Relaxed structures: K2Pb2Ge2O7

In K2Pb2Ge2O7, one K atom in 6 was replaced by Cs or Ba. All runs used one cell of 39 atoms, in which the atoms and the lattice relaxed.

Cs substituting for K in K2Pb2Ge2O7 (P-3), 1 in 6, relaxed in r2SCAN:
{"group": "R3", "cell": {"a": 10.085, "c": 23.95}, "sites": [["Cs", "3a", 0, 0, 0.4719], ["Ge", "9b", 0.001, 0.6647, 0.5929], ["Ge", "9b", 0.0048, 0.6677, 0.7407], ["K", "3a", 0, 0, 0.1408], ["K", "3a", 0, 0, 0.8035], ["K", "9b", 0.0049, 0.3335, 0.8586], ["O", "9b", 0.0017, 0.5052, 0.093], ["O", "9b", 0.0085, 0.5046, 0.4305], ["O", "9b", 0.0111, 0.6975, 0.0001], ["O", "9b", 0.0131, 0.5093, 0.766], ["O", "9b", 0.1766, 0.6982, 0.5662], ["O", "9b", 0.1791, 0.6976, 0.9037], ["O", "9b", 0.1824, 0.7061, 0.2437], ["Pb", "3a", 0, 0, 0.2935], ["Pb", "3a", 0, 0, 0.6323], ["Pb", "3a", 0, 0, 0.9563], ["Pb", "9b", 0.0027, 0.3295, 0.0385]]}

Cs substituting for K in K2Pb2Ge2O7 (P-3), 1 in 6, relaxed in PBEsol:
{"group": "R3", "cell": {"a": 10.054, "c": 23.995}, "sites": [["Cs", "3a", 0, 0, 0.4738], ["Ge", "9b", 0.0018, 0.6707, 0.9267], ["Ge", "9b", 0.0055, 0.6672, 0.7403], ["K", "3a", 0, 0, 0.1428], ["K", "3a", 0, 0, 0.8033], ["K", "9b", 0.0061, 0.3338, 0.8578], ["O", "9b", 0.0108, 0.7113, 0.0001], ["O", "9b", 0.0189, 0.5133, 0.0905], ["O", "9b", 0.025, 0.5131, 0.4304], ["O", "9b", 0.0255, 0.515, 0.767], ["O", "9b", 0.1791, 0.7054, 0.5643], ["O", "9b", 0.1832, 0.7047, 0.9047], ["O", "9b", 0.1873, 0.7162, 0.2459], ["Pb", "3a", 0, 0, 0.2947], ["Pb", "3a", 0, 0, 0.634], ["Pb", "3a", 0, 0, 0.9548], ["Pb", "9b", 0.0027, 0.3258, 0.0379]]}

Cs substituting for K in K2Pb2Ge2O7 (P-3), 1 in 6, relaxed in HSE06:
{"group": "R3", "cell": {"a": 10.115, "c": 24.341}, "sites": [["Cs", "3a", 0, 0, 0.8059], ["Ge", "9b", 0.0011, 0.6651, 0.9274], ["Ge", "9b", 0.0044, 0.6678, 0.0729], ["K", "3a", 0, 0, 0.1372], ["K", "3a", 0, 0, 0.4747], ["K", "9b", 0.0055, 0.3335, 0.1916], ["O", "9b", 0.0076, 0.6925, 0.3335], ["O", "9b", 0.0088, 0.5095, 0.4253], ["O", "9b", 0.0152, 0.5091, 0.7625], ["O", "9b", 0.0186, 0.5131, 0.0976], ["O", "9b", 0.1771, 0.7008, 0.9014], ["O", "9b", 0.1796, 0.7008, 0.2387], ["O", "9b", 0.1821, 0.7079, 0.5773], ["Pb", "3a", 0, 0, 0.2891], ["Pb", "3a", 0, 0, 0.6262], ["Pb", "3a", 0, 0, 0.9636], ["Pb", "9b", 0.002, 0.3297, 0.3729]]}

Ba substituting for K in K2Pb2Ge2O7 (P-3), 1 in 6, relaxed in r2SCAN:
{"group": "R3", "cell": {"a": 10.027, "c": 23.358}, "sites": [["Ba", "3a", 0, 0, 0.8055], ["Ge", "9b", 0.0022, 0.6678, 0.7422], ["Ge", "9b", 0.0036, 0.6668, 0.5903], ["K", "3a", 0, 0, 0.1414], ["K", "3a", 0, 0, 0.4732], ["K", "9b", 0.0118, 0.3334, 0.195], ["O", "9b", 0.0002, 0.6861, 0.9997], ["O", "9b", 0.0158, 0.5101, 0.097], ["O", "9b", 0.0243, 0.5154, 0.7664], ["O", "9b", 0.0315, 0.5167, 0.4318], ["O", "9b", 0.1744, 0.6869, 0.2363], ["O", "9b", 0.1762, 0.6912, 0.9025], ["O", "9b", 0.1785, 0.1543, 0.8987], ["Pb", "3a", 0, 0, 0.297], ["Pb", "3a", 0, 0, 0.6299], ["Pb", "3a", 0, 0, 0.9635], ["Pb", "9b", 0.0024, 0.3397, 0.7033]]}

Ba substituting for K in K2Pb2Ge2O7 (P-3), 1 in 6, relaxed in PBEsol:
{"group": "R3", "cell": {"a": 9.992, "c": 23.422}, "sites": [["Ba", "3a", 0, 0, 0.8057], ["Ge", "9b", 0.004, 0.6672, 0.7417], ["Ge", "9b", 0.0052, 0.6671, 0.5907], ["K", "3a", 0, 0, 0.1436], ["K", "3a", 0, 0, 0.4743], ["K", "9b", 0.0008, 0.3449, 0.8608], ["O", "9b", 0.0292, 0.5177, 0.0948], ["O", "9b", 0.0348, 0.5195, 0.767], ["O", "9b", 0.0384, 0.6705, 0.6663], ["O", "9b", 0.0406, 0.5213, 0.432], ["O", "9b", 0.1804, 0.6984, 0.2382], ["O", "9b", 0.1816, 0.7012, 0.9042], ["O", "9b", 0.1832, 0.7001, 0.563], ["Pb", "3a", 0, 0, 0.2986], ["Pb", "3a", 0, 0, 0.6318], ["Pb", "3a", 0, 0, 0.9616], ["Pb", "9b", 0.0029, 0.3286, 0.0361]]}

Ba substituting for K in K2Pb2Ge2O7 (P-3), 1 in 6, relaxed in HSE06:
{"group": "R3", "cell": {"a": 10.046, "c": 23.684}, "sites": [["Ba", "3a", 0, 0, 0.8075], ["Ge", "9b", 0.0021, 0.6679, 0.7411], ["Ge", "9b", 0.0041, 0.6669, 0.5913], ["K", "3a", 0, 0, 0.1426], ["K", "3a", 0, 0, 0.4739], ["K", "9b", 0, 0.3474, 0.8609], ["O", "9b", 0.0191, 0.6675, 0.6663], ["O", "9b", 0.0242, 0.5154, 0.0955], ["O", "9b", 0.0315, 0.5204, 0.7649], ["O", "9b", 0.0393, 0.5222, 0.4304], ["O", "9b", 0.175, 0.6903, 0.2376], ["O", "9b", 0.177, 0.6952, 0.9038], ["O", "9b", 0.1801, 0.6943, 0.5664], ["Pb", "3a", 0, 0, 0.2961], ["Pb", "3a", 0, 0, 0.6292], ["Pb", "3a", 0, 0, 0.9626], ["Pb", "9b", 0.0023, 0.3392, 0.7043]]}
